Crystal record: WNb3S7Se (P3m1)

This crystal was built from WMo3S7Se (P3m1; itself made from MoS2 by substitution) by replacing Mo by Nb.

VASP relaxed the cell in PBE+D3(BJ), with PBE PAW potentials (S, Se, Nb_sv, W_sv), a 450 eV cutoff, Gaussian smearing of 0.1 eV.

Computing times, on virtual CPUs of a shared server
Method | k-points | One run
PBE+D3(BJ) (VASP) | 11×11×1 | 4 min on 2 CPUs
One run is the wall time to compute the 12-atom cell from scratch, at fixed geometry with those k-points, plus any analysis of its bands, orbitals and charges, which differs between methods.

The density of states is a broadened average over interpolated bands, and can be 20% or more from the value at the Fermi level itself. The orbitals' densities at the program's own Fermi level add up to more than the PBE+D3(BJ) density of states. Two such values in three are over 10% too low, and some by half. The formation energy's elemental references include the S8 molecule.

{"space_group": "P3m1 (No. 156)", "abc_angstrom": [3.276, 3.276, 24.129], "angles": [90, 90, 120], "sites": [["S", "1b", 0.3333, 0.6667, 0.3049], ["S", "1a", 0, 0, 0.1891], ["S", "1a", 0, 0, 0.0587], ["S", "1b", 0.3333, 0.6667, 0.8126], ["S", "1a", 0, 0, 0.6934], ["S", "1b", 0.3333, 0.6667, 0.9394], ["S", "1a", 0, 0, 0.563], ["Se", "1b", 0.3333, 0.6667, 0.442], ["Nb", "1b", 0.3333, 0.6667, 0.124], ["Nb", "1a", 0, 0, 0.3688], ["Nb", "1b", 0.3333, 0.6667, 0.6281], ["W", "1a", 0, 0, 0.876]]}

Property | PBE+D3(BJ)
Formation energy (eV/atom) | −1.053
Volume per atom (Å³) | 18.68
Density of states within 0.4 eV of E_F (states/eV per atom) | 0.53

It has no band gap in PBE+D3(BJ), and the states at the Fermi level are mainly Nb d. The tight-binding model GFN1-xTB disagrees on the density of states within 0.4 eV of E_F, giving 0.76 states/eV per atom.